Relaxed structures: La2Ir4NiGe3

In La2Ir4NiGe3, one Ir atom in 12 (site 1 of 3) was replaced by In or Au. All runs used one cell of 30 atoms, in which the atoms and the lattice relaxed.

In substituting for Ir (site 1 of 3) in La2Ir4NiGe3 (P-4m2), 1 in 12, relaxed in r2SCAN:
{"group": "C222", "cell": {"a": 5.984, "b": 17.783, "c": 10.486}, "sites": [["Ge", "2a", 0, 0, 0], ["Ge", "4g", 0, 0.3291, 0], ["Ge", "4k", 0.25, 0.25, 0.6259], ["Ge", "8l", 0.2276, 0.4134, 0.3575], ["In", "2d", 0, 0, 0.5], ["Ir", "2c", 0, 0.5, 0.5], ["Ir", "4h", 0, 0.1631, 0.5], ["Ir", "4h", 0, 0.3342, 0.5], ["Ir", "4k", 0.25, 0.25, 0.8645], ["Ir", "8l", 0.2467, 0.4146, 0.1239], ["La", "4k", 0.25, 0.25, 0.2451], ["La", "8l", 0.245, 0.0852, 0.7662], ["Ni", "2b", 0, 0.5, 0], ["Ni", "4g", 0, 0.1699, 0]]}

In substituting for Ir (site 1 of 3) in La2Ir4NiGe3 (P-4m2), 1 in 12, relaxed in PBEsol:
{"group": "C222", "cell": {"a": 5.923, "b": 17.607, "c": 10.482}, "sites": [["Ge", "2a", 0, 0, 0], ["Ge", "4g", 0, 0.3288, 0], ["Ge", "4k", 0.25, 0.25, 0.6267], ["Ge", "8l", 0.2276, 0.4132, 0.3572], ["In", "2d", 0, 0, 0.5], ["Ir", "2c", 0, 0.5, 0.5], ["Ir", "4h", 0, 0.1629, 0.5], ["Ir", "4h", 0, 0.3339, 0.5], ["Ir", "4k", 0.25, 0.25, 0.8627], ["Ir", "8l", 0.2468, 0.4146, 0.125], ["La", "4k", 0.25, 0.25, 0.2444], ["La", "8l", 0.2447, 0.0852, 0.7666], ["Ni", "2b", 0, 0.5, 0], ["Ni", "4g", 0, 0.1702, 0]]}

In substituting for Ir (site 1 of 3) in La2Ir4NiGe3 (P-4m2), 1 in 12, relaxed in HSE06:
{"group": "C222", "cell": {"a": 5.957, "b": 17.68, "c": 10.503}, "sites": [["Ge", "2a", 0, 0, 0], ["Ge", "4g", 0, 0.3294, 0], ["Ge", "4k", 0.25, 0.25, 0.6266], ["Ge", "8l", 0.2251, 0.4132, 0.357], ["In", "2d", 0, 0, 0.5], ["Ir", "2c", 0, 0.5, 0.5], ["Ir", "4h", 0, 0.1629, 0.5], ["Ir", "4h", 0, 0.3338, 0.5], ["Ir", "4k", 0.25, 0.25, 0.8654], ["Ir", "8l", 0.2464, 0.4147, 0.124], ["La", "4k", 0.25, 0.25, 0.246], ["La", "8l", 0.2441, 0.0851, 0.765], ["Ni", "2b", 0, 0.5, 0], ["Ni", "4g", 0, 0.169, 0]]}

Au substituting for Ir (site 1 of 3) in La2Ir4NiGe3 (P-4m2), 1 in 12, relaxed in r2SCAN:
{"group": "C222", "cell": {"a": 5.985, "b": 17.824, "c": 10.374}, "sites": [["Au", "2d", 0, 0, 0.5], ["Ge", "2a", 0, 0, 0], ["Ge", "4g", 0, 0.3329, 0], ["Ge", "4k", 0.25, 0.25, 0.6305], ["Ge", "8l", 0.2374, 0.4135, 0.3652], ["Ir", "2c", 0, 0.5, 0.5], ["Ir", "4h", 0, 0.1658, 0.5], ["Ir", "4h", 0, 0.3323, 0.5], ["Ir", "4k", 0.25, 0.25, 0.8706], ["Ir", "8l", 0.2485, 0.4164, 0.1283], ["La", "4k", 0.25, 0.25, 0.24], ["La", "8l", 0.2473, 0.0843, 0.7606], ["Ni", "2b", 0, 0.5, 0], ["Ni", "4g", 0, 0.1666, 0]]}

Au substituting for Ir (site 1 of 3) in La2Ir4NiGe3 (P-4m2), 1 in 12, relaxed in PBEsol:
{"group": "C222", "cell": {"a": 5.924, "b": 17.651, "c": 10.368}, "sites": [["Au", "2d", 0, 0, 0.5], ["Ge", "2a", 0, 0, 0], ["Ge", "4g", 0, 0.3329, 0], ["Ge", "4k", 0.25, 0.25, 0.6313], ["Ge", "8l", 0.2382, 0.4136, 0.3649], ["Ir", "2c", 0, 0.5, 0.5], ["Ir", "4h", 0, 0.1658, 0.5], ["Ir", "4h", 0, 0.3322, 0.5], ["Ir", "4k", 0.25, 0.25, 0.8693], ["Ir", "8l", 0.2487, 0.4165, 0.1296], ["La", "4k", 0.25, 0.25, 0.2397], ["La", "8l", 0.2477, 0.0843, 0.7609], ["Ni", "2b", 0, 0.5, 0], ["Ni", "4g", 0, 0.1667, 0]]}

Au substituting for Ir (site 1 of 3) in La2Ir4NiGe3 (P-4m2), 1 in 12, relaxed in HSE06:
{"group": "C222", "cell": {"a": 5.955, "b": 17.743, "c": 10.385}, "sites": [["Au", "2d", 0, 0, 0.5], ["Ge", "2a", 0, 0, 0], ["Ge", "4g", 0, 0.333, 0], ["Ge", "4k", 0.25, 0.25, 0.6311], ["Ge", "8l", 0.2366, 0.4132, 0.365], ["Ir", "2c", 0, 0.5, 0.5], ["Ir", "4h", 0, 0.1658, 0.5], ["Ir", "4h", 0, 0.332, 0.5], ["Ir", "4k", 0.25, 0.25, 0.871], ["Ir", "8l", 0.2485, 0.4164, 0.1284], ["La", "4k", 0.25, 0.25, 0.2411], ["La", "8l", 0.2474, 0.0844, 0.7591], ["Ni", "2b", 0, 0.5, 0], ["Ni", "4g", 0, 0.1663, 0]]}
